Computed properties of AuCuAl (Ama2)

The starting structure is a calculated one from the Alexandria database (agm005594255).

r2SCAN: meta-GGA DFT (our DFT code), gave the structure
PBEsol: plane-wave DFT (our DFT code), relaxed for itself

Computing times, on virtual CPUs of a shared AMD EPYC server
Method | k-points | One run
r2SCAN (our DFT code) | 9×10×10 | 2 min on 1 CPU
PBEsol (our DFT code) | 9×10×10 | 66 s on 1 CPU
r2SCAN+SOC (our DFT code) | 9×10×10 | 2.5 min on 2 CPUs
HSE06 (our DFT code) | 7×8×8 | 1.9 min on 6 CPUs
One run is the wall time to compute the 6-atom cell from scratch, at fixed geometry with those k-points, plus any analysis of its bands, orbitals and charges, which differs between methods.

The plasma energy is the unscreened one, from the bands' slopes on the Fermi surface, which was sampled on a fine grid of its own, and not on the k-mesh. It is not the plasmon's energy, which is shifted by transitions between bands. Among metals that have been measured, Drude fits to optical data mostly come within 10% of such values for simple and noble metals. They are up to about 40% lower for transition metals and their compounds, and lower still for strongly correlated ones. The mean over directions is a root mean square. Spin-orbit coupling can matter with Au: in tests on metals with 5d elements, it lowered the plasma energy by 5% typically and 17% at most. The resistivity is only the part that phonons cause in a perfect, ordered crystal, by the Boltzmann equation with harmonic phonons and no thermal expansion. In tests, half of 74 compounds measured 1.1 to 2 times r2SCAN's value, or 1.2 to 2.1 times PBEsol's, in part from their defects. A quarter measured more, carbides often several times as much, and a few about a third less than was computed. Spin-orbit coupling is left out, and can matter with Au: in tests with Ta, W, Re, Ir and Pt, leaving it out put the resistivity 4 to 36% low. The mean over directions is the inverse of the mean conductivity, and is near a polycrystal's value.

The crystal is orthorhombic (Ama2). Its primitive cell in POSCAR format:
AuCuAl
1.0
4.494 0 0
0 2.3132 4.1405
0 -2.3132 4.1405
Al Cu Au
2 2 2
Direct
0.75 0.555 0.1421
0.25 0.1421 0.555
0.75 0.2016 0.7986
0.25 0.7986 0.2016
0.75 0.891 0.4629
0.25 0.4629 0.891

Method | Formation energy (eV/atom) | Volume per atom (Å³) | Resistivity from phonons at 300 K (mean over directions), in μΩ cm | Drude plasma energy (mean over directions), in eV
r2SCAN | −0.292 | 14.35 | 6.95 | 7.42
PBEsol | −0.316 | 14.19 | 7.06 | 7.23

It has no band gap in r2SCAN. It has none in HSE06 either. GAM in the program VASP disagrees on the formation energy, giving −0.163 eV/atom. The force field EAM disagrees on the volume per atom, giving 15.41 Å³.

At 0 K, r2SCAN finds no imaginary vibration in a supercell of 162 atoms.